Relaxed structures: MgAl

Films of MgAl with (001) faces were cut to different thicknesses. Each has the bulk's composition, and bare surfaces. The in-plane lattice was held at the bulk's, and all atoms relaxed.

The (001) surface of MgAl (Fd-3m), 4.2 Å film, relaxed in PBEsol (Quantum ESPRESSO):
8
Lattice="6.0003 0 0 0 6.0003 0 0 0 15.1221" pbc="T T F"
Mg 3 3.049 6.336
Mg 3 5.951 6.336
Al 0 3.113 6.869
Al 0 5.888 6.869
Al 1.612 1.5 8.253
Al 4.388 1.5 8.253
Mg 1.549 4.5 8.787
Mg 4.451 4.5 8.787

The (001) surface of MgAl (Fd-3m), 6.4 Å film, relaxed in PBEsol (Quantum ESPRESSO):
12
Lattice="6.0003 0 0 0 6.0003 0 0 0 17.2443" pbc="T T F"
Mg 3 0.02 6.41
Mg 3 2.98 6.41
Al 0 0.107 6.684
Al 0 2.893 6.684
Al 1.5 1.5 8.622
Al 4.5 1.5 8.622
Mg 1.5 4.5 8.622
Mg 4.5 4.5 8.622
Al 3 0.107 10.56
Al 3 2.893 10.56
Mg 0 0.02 10.835
Mg 0 2.98 10.835

The (001) surface of MgAl (Fd-3m), 8.5 Å film, relaxed in PBEsol (Quantum ESPRESSO):
16
Lattice="6.0003 0 0 0 6.0003 0 0 0 19.3664" pbc="T T F"
Mg 3 0.042 6.369
Mg 3 2.958 6.369
Al 0 0.106 6.717
Al 0 2.894 6.717
Al 1.572 1.5 8.648
Al 4.429 1.5 8.648
Mg 1.541 4.5 8.629
Mg 4.459 4.5 8.629
Mg 0 0.041 10.738
Al 3 0.072 10.719
Al 3 2.928 10.719
Mg 0 2.959 10.738
Al 1.606 4.5 12.649
Al 4.394 4.5 12.649
Mg 1.542 1.5 12.997
Mg 4.459 1.5 12.997

The (001) surface of MgAl (Fd-3m), 10.6 Å film, relaxed in PBEsol (Quantum ESPRESSO):
20
Lattice="6.0003 0 0 0 6.0003 0 0 0 21.4886" pbc="T T F"
Mg 3 0.033 6.452
Mg 3 2.967 6.452
Al 0 0.128 6.832
Al 0 2.872 6.832
Mg 1.542 4.5 8.641
Mg 4.458 4.5 8.641
Al 1.602 1.5 8.708
Al 4.398 1.5 8.708
Mg 0 0 10.744
Al 3 0 10.744
Mg 0 3 10.744
Al 3 3 10.744
Mg 1.542 1.5 12.848
Mg 4.458 1.5 12.848
Al 1.602 4.5 12.781
Al 4.398 4.5 12.781
Al 0 3.128 14.656
Al 0 5.872 14.656
Mg 3 3.033 15.036
Mg 3 5.967 15.036
